Computed properties of Ru2CuCoAl4 (P4/mmm)

This crystal was modelled from Ru2RhCoAl4 (P4/mmm; itself made from RuAl by substitution) by replacing Rh by Cu.

r2SCAN: meta-GGA DFT (VASP), gave the structure
SevenNet-0: machine-learned potential, relaxed for itself
SCAN: meta-GGA DFT (VASP), relaxed for itself

Computing times, on virtual CPUs of a shared AMD EPYC server
Method | k-points | One run
r2SCAN (VASP) | 9×9×7 | not given
r2SCAN (GPAW) | 9×9×7 | 64 s on 8 CPUs
OFR2 (VASP) | 9×9×7 | not given
SCAN (VASP) | 9×9×7 | not given
SevenNet-0 | n/a | under 1 s on 1 CPU
One run is the wall time to compute the 8-atom cell from scratch, at fixed geometry with those k-points, plus any analysis of its bands, orbitals and charges, which differs between methods.

The properties listed below are for a state with no moment on Co. The density of states is a broadened average over interpolated bands, and can be 20% or more from the value at the Fermi level itself.

Tetragonal, P4/mmm (No. 123), with a = 4.216 Å, c = 5.737 Å
Al 4i (0, 1/2, 0.247)
Co 1d (1/2, 1/2, 1/2)
Ru 1a (0, 0, 0), 1c (1/2, 1/2, 0)
Cu 1b (0, 0, 1/2)

At 0 K, SevenNet-0 finds no imaginary vibration in a supercell of 64 atoms.

Property | r2SCAN | SevenNet-0 | SCAN
Formation energy (eV/atom) | −0.596 | −0.607 | −0.700
Volume per atom (Å³) | 12.75 | 12.93 | 12.53
Bulk modulus (GPa) | n/a | 177 | n/a
Density of states at E_F (states/eV per atom) | 0.38 | n/a | 0.38

It has no band gap in r2SCAN, and the states at the Fermi level are mainly Ru d and Co d. The hybrid HSE06 in the program VASP has no result, as it failed a test of convergence.